Crystal record: Sc6As4TeS (C2/m)

Sc6As4TeS was built from Sc3As2S (Immm) by replacing 50% of the S by Te in an ordered pattern.

Method
r2SCAN: meta-GGA DFT (our DFT code), gave the structure
HSE06: hybrid DFT (our DFT code), relaxed for itself
PBEsol: plane-wave DFT (our DFT code), relaxed for itself

Computing times, on virtual CPUs of a shared AMD EPYC server
Method | k-points | One run
r2SCAN (our DFT code) | 6×6×5 | 2 min on 1 CPU
PBEsol (our DFT code) | 6×6×5 | 66 s on 1 CPU
MS1 (VASP) | 6×6×5 | not given
r2SCAN+SOC (our DFT code) | 6×6×5 | 97 s on 6 CPUs
HSE12s (our DFT code) | 6×6×5 | 95 s on 8 CPUs
HSE06 (our DFT code) | 6×6×5 | 72 s on 8 CPUs
One run is the wall time to compute the 12-atom cell from scratch, at fixed geometry with those k-points, plus any analysis of its bands, orbitals and charges, which differs between methods.

The formation energy's elemental references include the S8 molecule. HSE06 tends to make a metal's bands too wide and its moments too large, so a GGA is often nearer to measurement. The density of states is a broadened average over interpolated bands, and can be 20% or more from the value at the Fermi level itself.

Structure
{"space_group": "C2/m (No. 12)", "abc_angstrom": [6.739, 11.684, 6.727], "angles": [90, 109.3, 90], "sites": [["Te", "2c", 0, 0, 0.5], ["S", "2b", 0, 0.5, 0], ["Sc", "4i", 0.2681, 0, 0.2409], ["Sc", "8j", 0.2384, 0.3234, 0.2403], ["As", "4h", 0, 0.3329, 0.5], ["As", "4g", 0, 0.1609, 0]]}

Properties
Method | Formation energy (eV/atom) | Volume per atom (Å³) | Bulk modulus (GPa) | Density of states within 0.4 eV of E_F (states/eV per atom)
r2SCAN | −1.680 | 20.83 | 88 | 0.34
HSE06 | −1.652 | 20.65 | 90 | 0.27
PBEsol | −1.503 | 20.08 | 90 | 0.34

It has no band gap in r2SCAN, and the states at the Fermi level are mainly Sc d. It has none in HSE12s or HSE06 either. PBEsol in the program GPAW has no result, as it didn't converge within the allowed steps. LDA in the program GPAW has no result, as it didn't converge within the allowed steps.

Stability
At 0 K, PBEsol finds no imaginary vibration at the zone centre. Its r2SCAN energy of mixing from Sc3As2S and Sc3As2Te in the Immm structure is +6 meV/atom.